Relaxed structures: GeSn2Te3

In GeSn2Te3, every Sn atom was replaced by Hf or Pb. Each began in the structure of GeSn2Te3, and the atoms and the lattice relaxed within its symmetry.

GeSn2Te3 (P-3m1), relaxed in PBEsol (our DFT code):
{"group": "P-3m1", "cell": {"a": 4.347, "c": 10.712}, "sites": [["Ge", "1a", 0, 0, 0], ["Sn", "2d", "1/3", "2/3", 0.3256], ["Te", "1b", 0, 0, 0.5], ["Te", "2d", "1/3", "2/3", 0.8491]]}

GeSn2Te3 (P-3m1), relaxed in r2SCAN (GPAW):
{"group": "P-3m1", "cell": {"a": 4.395, "c": 10.816}, "sites": [["Ge", "1a", 0, 0, 0], ["Sn", "2d", "1/3", "2/3", 0.3258], ["Te", "1b", 0, 0, 0.5], ["Te", "2d", "1/3", "2/3", 0.8481]]}

GeSn2Te3 (P-3m1), relaxed in r2SCAN0 (VASP):
{"group": "P-3m1", "cell": {"a": 4.393, "c": 10.783}, "sites": [["Ge", "1a", 0, 0, 0], ["Sn", "2d", "1/3", "2/3", 0.3259], ["Te", "1b", 0, 0, 0.5], ["Te", "2d", "1/3", "2/3", 0.8483]]}

GeSn2Te3 (P-3m1), relaxed in HSE06 (our DFT code):
{"group": "P-3m1", "cell": {"a": 4.395, "c": 10.813}, "sites": [["Ge", "1a", 0, 0, 0], ["Sn", "2d", "1/3", "2/3", 0.3259], ["Te", "1b", 0, 0, 0.5], ["Te", "2d", "1/3", "2/3", 0.8485]]}

GeSn2Te3 (P-3m1), relaxed in optB88-vdW (CP2K):
{"group": "P-3m1", "cell": {"a": 4.504, "c": 11.069}, "sites": [["Ge", "1a", 0, 0, 0], ["Sn", "2d", "1/3", "2/3", 0.3261], ["Te", "1b", 0, 0, 0.5], ["Te", "2d", "1/3", "2/3", 0.8483]]}

GeHf2Te3 (started in P-3m1), unstable to distortion according to a learned potential, relaxed in HSE06 (our DFT code):
{"group": "C2/m", "cell": {"a": 6.442, "b": 3.719, "c": 12.792, "beta": 90.06}, "sites": [["Ge", "2a", 0, 0, 0], ["Hf", "4i", 0.167, 0.5, 0.6556], ["Te", "2c", 0, 0, 0.5], ["Te", "4i", 0.1659, 0.5, 0.1964]]}

GeHf2Te3 (started in P-3m1), unstable to distortion according to a learned potential, relaxed in optB88-vdW (CP2K):
{"group": "C2/m", "cell": {"a": 6.579, "b": 3.799, "c": 13.162, "beta": 90.02}, "sites": [["Ge", "2a", 0, 0, 0], ["Hf", "4i", 0.1667, 0.5, 0.348], ["Te", "2c", 0, 0, 0.5], ["Te", "4i", 0.1669, 0.5, 0.7936]]}

GePb2Te3 (P-3m1), relaxed in LDA (GPAW):
{"group": "P-3m1", "cell": {"a": 4.36, "c": 10.818}, "sites": [["Ge", "1a", 0, 0, 0], ["Pb", "2d", "1/3", "2/3", 0.3233], ["Te", "1b", 0, 0, 0.5], ["Te", "2d", "1/3", "2/3", 0.8553]]}

GePb2Te3 (started in P-3m1), relaxed in r2SCAN (GPAW):
{"group": "C2/m", "cell": {"a": 7.73, "b": 4.462, "c": 11.066, "beta": 90.0}, "sites": [["Ge", "2a", 0, 0, 0], ["Pb", "4i", 0.1667, 0.5, 0.3235], ["Te", "2c", 0, 0, 0.5], ["Te", "4i", 0.1667, 0.5, 0.8548]]}

GePb2Te3 (P-3m1), relaxed in r2SCAN0 (VASP):
{"group": "P-3m1", "cell": {"a": 4.448, "c": 11.042}, "sites": [["Ge", "1a", 0, 0, 0], ["Pb", "2d", "1/3", "2/3", 0.3237], ["Te", "1b", 0, 0, 0.5], ["Te", "2d", "1/3", "2/3", 0.8547]]}

GePb2Te3 (P-3m1), relaxed in optB88-vdW (CP2K):
{"group": "P-3m1", "cell": {"a": 4.568, "c": 11.274}, "sites": [["Ge", "1a", 0, 0, 0], ["Pb", "2d", "1/3", "2/3", 0.324], ["Te", "1b", 0, 0, 0.5], ["Te", "2d", "1/3", "2/3", 0.854]]}

GePb2Te3 (C2/m), held on the lattice of GeSn2Te3, relaxed in PBEsol (our DFT code):
{"group": "C2/m", "cell": {"a": 7.537, "b": 4.352, "c": 10.689, "beta": 90.02}, "sites": [["Ge", "2a", 0, 0, 0], ["Pb", "4i", 0.1667, 0.5, 0.3228], ["Te", "2c", 0, 0, 0.5], ["Te", "4i", 0.1667, 0.5, 0.8561]]}

GePb2Te3 (C2/m), held on the lattice of GeSn2Te3, relaxed in r2SCAN (GPAW):
{"group": "C2/m", "cell": {"a": 7.615, "b": 4.396, "c": 10.799, "beta": 90.02}, "sites": [["Ge", "2a", 0, 0, 0], ["Pb", "4i", 0.1667, 0.5, 0.6769], ["Te", "2c", 0, 0, 0.5], ["Te", "4i", 0.1667, 0.5, 0.1448]]}

GePb2Te3 (C2/m), held on the lattice of GeSn2Te3, relaxed in HSE06 (our DFT code):
{"group": "C2/m", "cell": {"a": 7.61, "b": 4.394, "c": 10.806, "beta": 90.04}, "sites": [["Ge", "2a", 0, 0, 0], ["Pb", "4i", 0.1667, 0.5, 0.6768], ["Te", "2c", 0, 0, 0.5], ["Te", "4i", 0.1667, 0.5, 0.1445]]}

GePb2Te3 (C2/m), held on the lattice of GeSn2Te3, relaxed in optB88-vdW (CP2K):
{"group": "C2/m", "cell": {"a": 7.804, "b": 4.504, "c": 11.059, "beta": 90.02}, "sites": [["Ge", "2a", 0, 0, 0], ["Pb", "4i", 0.1667, 0.5, 0.3237], ["Te", "2c", 0, 0, 0.5], ["Te", "4i", 0.1667, 0.5, 0.8542]]}
